Relaxed structures: AgCu2

One point defect at a time was put into AgCu2: Cu vacancy; Ag vacancy. The perfect cell has 24 atoms. Its lattice was held, and the atoms relaxed.

AgCu2 (Fd-3m), relaxed in BEEF-vdW (VASP):
{"group": "Fd-3m", "origin": 2, "cell": {"a": 7.045}, "sites": [["Ag", "8a", 0.125, 0.125, 0.125], ["Cu", "16d", 0, 0, 0.5]]}

A neutral Cu vacancy in AgCu2 (Fd-3m), 24-atom cell, relaxed in r2SCAN (our DFT code):
{"group": "R-3m", "cell": {"a": 9.724, "c": 11.909}, "sites": [["Ag", "6c", 0, 0, 0.3735], ["Ag", "18h", 0.0015, 0.5008, 0.3756], ["Cu", "9e", 0, 0.5, 0], ["Cu", "18g", 0, 0.2512, 0.5], ["Cu", "18h", 0.0827, 0.1655, 0.1598]]}

A neutral Cu vacancy in AgCu2 (Fd-3m), 24-atom cell, relaxed in PBEsol (our DFT code):
{"group": "R-3m", "cell": {"a": 9.655, "c": 11.825}, "sites": [["Ag", "6c", 0, 0, 0.3731], ["Ag", "18h", 0.0028, 0.5014, 0.3759], ["Cu", "9e", 0, 0.5, 0], ["Cu", "18g", 0, 0.251, 0.5], ["Cu", "18h", 0.0828, 0.1656, 0.1581]]}

A neutral Cu vacancy in AgCu2 (Fd-3m), 24-atom cell, relaxed in BEEF-vdW (VASP):
{"group": "R-3m", "cell": {"a": 9.963, "c": 12.202}, "sites": [["Ag", "6c", 0, 0, 0.3735], ["Ag", "18h", 0.002, 0.501, 0.3757], ["Cu", "9e", 0, 0.5, 0], ["Cu", "18g", 0, 0.251, 0.5], ["Cu", "18h", 0.0828, 0.1656, 0.1596]]}

A neutral Ag vacancy in AgCu2 (Fd-3m), 24-atom cell, relaxed in r2SCAN (our DFT code):
{"group": "P-43m", "cell": {"a": 6.876}, "sites": [["Ag", "3c", 0, 0.5, 0.5], ["Ag", "4e", 0.2433, 0.2433, 0.2433], ["Cu", "4e", 0.3751, 0.3751, 0.6249], ["Cu", "12i", 0.1256, 0.1256, 0.6242]]}

A neutral Ag vacancy in AgCu2 (Fd-3m), 24-atom cell, relaxed in PBEsol (our DFT code):
{"group": "P-43m", "cell": {"a": 6.827}, "sites": [["Ag", "3c", 0, 0.5, 0.5], ["Ag", "4e", 0.2441, 0.2441, 0.2441], ["Cu", "4e", 0.375, 0.375, 0.625], ["Cu", "12i", 0.1255, 0.1255, 0.6242]]}

A neutral Ag vacancy in AgCu2 (Fd-3m), 24-atom cell, relaxed in BEEF-vdW (VASP):
{"group": "P-43m", "cell": {"a": 7.045}, "sites": [["Ag", "3c", 0, 0.5, 0.5], ["Ag", "4e", 0.2442, 0.2442, 0.2442], ["Cu", "4e", 0.3751, 0.3751, 0.6249], ["Cu", "12i", 0.1255, 0.1255, 0.6243]]}
